Crystal record: AgCu2Sn (Pmn21)

The starting structure is that of Cu3Sn (Pmmn), with 1/3 of the Cu replaced by Ag in one ordered arrangement.

PBEsol: plane-wave DFT (VASP), gave the structure
PET-OMAD-S: machine-learned potential, relaxed for itself

Computing times, on virtual CPUs of a shared server
Method | k-points | One run
PBEsol (VASP) | 8×7×7 | 4.4 min on 1 CPU
PET-OMAD-S | n/a | under 1 s on 1 CPU
One run is the wall time to compute the 8-atom cell from scratch, at fixed geometry with those k-points, plus any analysis of its bands, orbitals and charges, which differs between methods.

The density of states is a broadened average over interpolated bands, and can be 20% or more from the value at the Fermi level itself.

The crystal is orthorhombic, Pmn21 (No. 31), with a = 4.431 Å, b = 5.030 Å, c = 5.508 Å. Its sites are Cu 2a (0, 0.315, 0.502), 2a (0, 0.824, 0.749); Ag 2a (0, 0.860, 0.249); Sn 2a (0, 0.354, 0.000).

Property | Method and value
Formation energy (eV/atom) | PBEsol gives 0.021, PET-OMAD-S gives 0.021
Volume per atom (Å³) | PBEsol gives 15.35, PET-OMAD-S gives 15.29
Bulk modulus (GPa) | PET-OMAD-S gives 107
Density of states at E_F (states/eV per atom) | PBEsol gives 0.29
Highest phonon at Γ (cm⁻¹) | PBEsol gives 196, PET-OMAD-S gives 193

It has no band gap in PBEsol.

At 0 K, PBEsol finds no imaginary vibration at the zone centre. In PBEsol it is unstable against its elements.